Relaxed structures: Zn3GeSb4

One point defect at a time was put into Zn3GeSb4: Sb-on-Zn antisite (site 1 of 2); Zn vacancy (site 2 of 2); C interstitial. The perfect cell has 32 atoms. Its lattice was held, and the atoms relaxed.

A neutral Sb-on-Zn antisite (site 1 of 2) in Zn3GeSb4 (I-42m), 32-atom cell, relaxed in r2SCAN:
{"group": "I-4m2", "cell": {"a": 8.42, "c": 25.212}, "sites": [["Ge", "4e", 0, 0, 0.2496], ["Ge", "4f", 0, 0.5, 0.5034], ["Sb", "2b", 0, 0, 0.5], ["Sb", "8i", 0, 0.2441, 0.9372], ["Sb", "8i", 0, 0.2527, 0.6886], ["Sb", "8i", 0, 0.2531, 0.1877], ["Sb", "8i", 0, 0.2668, 0.4316], ["Zn", "2a", 0, 0, 0], ["Zn", "2c", 0, 0.5, 0.25], ["Zn", "2d", 0, 0.5, 0.75], ["Zn", "16j", 0.2408, 0.2523, 0.873]]}

A neutral Sb-on-Zn antisite (site 1 of 2) in Zn3GeSb4 (I-42m), 32-atom cell, relaxed in PBEsol:
{"group": "I-4m2", "cell": {"a": 8.367, "c": 25.077}, "sites": [["Ge", "4e", 0, 0, 0.2507], ["Ge", "4f", 0, 0.5, 0.0036], ["Sb", "2a", 0, 0, 0], ["Sb", "8i", 0, 0.2427, 0.437], ["Sb", "8i", 0, 0.2532, 0.1886], ["Sb", "8i", 0, 0.2545, 0.6874], ["Sb", "8i", 0, 0.2676, 0.9311], ["Zn", "2b", 0, 0, 0.5], ["Zn", "2c", 0, 0.5, 0.25], ["Zn", "2d", 0, 0.5, 0.75], ["Zn", "16j", 0.2409, 0.2528, 0.3729]]}

A neutral Zn vacancy (site 2 of 2) in Zn3GeSb4 (I-42m), 32-atom cell, relaxed in r2SCAN:
{"group": "I-4", "cell": {"a": 8.42, "c": 25.212}, "sites": [["Ge", "8g", 0.2374, 0.2579, 0.8735], ["Sb", "8g", 0.0008, 0.7604, 0.4316], ["Sb", "8g", 0.0019, 0.2548, 0.1865], ["Sb", "8g", 0.0034, 0.3166, 0.6933], ["Sb", "8g", 0.0049, 0.7457, 0.9399], ["Zn", "2a", 0, 0, 0], ["Zn", "2b", 0, 0, 0.5], ["Zn", "2c", 0, 0.5, 0.25], ["Zn", "4e", 0, 0, 0.2448], ["Zn", "4f", 0, 0.5, 0.0067], ["Zn", "8g", 0.2421, 0.7428, 0.8731]]}

A neutral Zn vacancy (site 2 of 2) in Zn3GeSb4 (I-42m), 32-atom cell, relaxed in PBEsol:
{"group": "I-4", "cell": {"a": 8.367, "c": 25.077}, "sites": [["Ge", "8g", 0.2387, 0.26, 0.8724], ["Sb", "8g", 0.003, 0.2529, 0.1868], ["Sb", "8g", 0.0031, 0.7602, 0.4314], ["Sb", "8g", 0.0039, 0.3122, 0.6965], ["Sb", "8g", 0.0042, 0.7444, 0.9398], ["Zn", "2a", 0, 0, 0], ["Zn", "2b", 0, 0, 0.5], ["Zn", "2c", 0, 0.5, 0.25], ["Zn", "4e", 0, 0, 0.2484], ["Zn", "4f", 0, 0.5, 0.0073], ["Zn", "8g", 0.2396, 0.26, 0.6278]]}

A neutral C interstitial in Zn3GeSb4 (I-42m), 32-atom cell, relaxed in r2SCAN:
33
Lattice="5.9535 -5.9535 0 -5.9535 -5.9535 0 0 5.9535 -12.606" pbc="T T T"
Zn 0.057 0.124 -12.488
Ge 2.968 -2.816 -12.419
Sb -0.921 -4.021 -11.734
Sb -4.494 -1.679 -10.978
Sb -1.628 1.402 -10.979
Sb 1.717 -1.128 -10.668
Zn 0.007 -2.727 -9.516
Zn -3.174 -0.016 -9.447
Zn -0.07 2.809 -9.425
Zn -1.377 -5.024 -9.346
C 2.932 -0.174 -9.034
Sb 1.522 1.197 -7.954
Sb 1.098 -4.658 -7.925
Sb 4.092 -1.723 -7.887
Sb -1.689 -1.54 -7.929
Zn -3.121 -3.084 -6.399
Zn 2.56 -3.138 -6.273
Ge -0.157 -0.122 -6.312
Ge -0.366 -6.136 -6.248
Sb 1.337 -7.584 -4.835
Sb 4.319 -4.45 -4.828
Sb -1.745 -4.488 -4.707
Sb 1.255 -1.576 -4.656
Zn 2.839 -6.019 -3.307
Zn -0.237 -8.839 -3.159
Zn -3.27 -5.964 -3.127
Zn -0.177 -3.151 -3.122
Sb -1.627 -1.527 -1.668
Sb -1.548 -7.155 -1.6
Sb 1.452 -4.533 -1.636
Sb -4.763 -4.182 -1.288
Ge 2.924 -2.868 -0.223
Zn -0.016 -0.39 -0.03

A neutral C interstitial in Zn3GeSb4 (I-42m), 32-atom cell, relaxed in PBEsol:
33
Lattice="5.9164 -5.9164 0 -5.9164 -5.9164 0 0 5.9164 -12.5386" pbc="T T T"
Ge 2.962 -2.794 -12.375
Zn 0.081 0.101 -12.407
Sb -0.899 -3.993 -11.662
Sb -4.472 -1.658 -10.913
Sb -1.61 1.382 -10.931
Sb 1.713 -1.125 -10.619
Zn 0.02 -2.717 -9.464
Zn -3.155 -0.004 -9.393
Zn -0.08 2.796 -9.375
Zn -1.381 -4.951 -9.247
C 2.912 -0.169 -8.994
Sb 1.095 -4.624 -7.868
Sb 4.052 -1.724 -7.859
Sb -1.688 -1.545 -7.896
Sb 1.495 1.18 -7.922
Zn -3.102 -3.092 -6.377
Ge -0.159 -0.139 -6.269
Ge -0.381 -6.11 -6.212
Zn 2.521 -3.1 -6.234
Sb 1.338 -7.553 -4.817
Sb 4.287 -4.404 -4.817
Sb -1.76 -4.477 -4.656
Sb 1.261 -1.555 -4.588
Zn 2.821 -5.977 -3.319
Zn -0.241 -8.79 -3.158
Zn -0.175 -3.152 -3.105
Zn -3.29 -5.887 -3.027
Sb -1.604 -1.497 -1.691
Sb -1.504 -7.108 -1.593
Sb 1.449 -4.525 -1.631
Sb -4.713 -4.154 -1.333
Ge 2.909 -2.85 -0.222
Zn -0.006 -0.371 -0.043
